Crystal record: Rb2TaNbO6 (P4/mmm)

Rb2TaNbO6 was built from K2TaNbO6 (P4/mmm; itself made from KTaO3 by substitution) by replacing K by Rb.

Method
Structure relaxed by LDA in our DFT code. Also run on that structure: the hybrid PBE0@PBE (GPAW). Relaxed separately: the machine-learned potential MACE-MPA-0.

Computing times, on virtual CPUs of a shared Intel Xeon (Granite Rapids) server
Method | k-points | One run
LDA (our DFT code) | 6×6×3 | 25 s on 1 CPU
r2SCAN (our DFT code) | 6×6×3 | 18 s on 1 CPU
PBE0@PBE (GPAW) | 4×4×2 | not given
MACE-MPA-0 | n/a | under 1 s on 1 CPU
One run is the wall time to compute the 10-atom cell from scratch, at fixed geometry with those k-points, plus any analysis of its bands, orbitals and charges, which differs between methods.

A machine-learned potential finds that this structure, once disturbed, distorts and gains at least 11 meV per atom.

Properties
Band gap (eV): LDA gives 1.55, PBE0@PBE gives 4.14
Formation energy (eV/atom): LDA gives −2.880, MACE-MPA-0 gives −2.607
Volume per atom (Å³): LDA gives 12.72, MACE-MPA-0 gives 13.65
Bulk modulus (GPa): LDA gives 209, MACE-MPA-0 gives 169
Shear modulus (GPa): LDA gives 134, MACE-MPA-0 gives 113
Debye temperature from elasticity (K): LDA gives 616, MACE-MPA-0 gives 571

In LDA the gap is indirect; the valence edge is mainly O p; the conduction edge is mainly Nb d.

Stability
At 0 K, LDA finds it unstable, with imaginary vibration at the zone centre (down to 183i cm⁻¹).

Structure
The crystal is tetragonal (P4/mmm). Its primitive cell in POSCAR format:
Rb2TaNbO6
1.0
3.9917 0 0
0 0 -3.9917
0 7.9843 0
O Rb Nb Ta
6 2 1 1
Direct
0 0 0.7499
0 0.5 0
0.5 0 0
0 0 0.2501
0 0.5 0.5
0.5 0 0.5
0.5 0.5 0.7509
0.5 0.5 0.2491
0 0 0
0 0 0.5

Ta has 6 O at 2.00 Å; Nb has 6 O at 2.00 Å.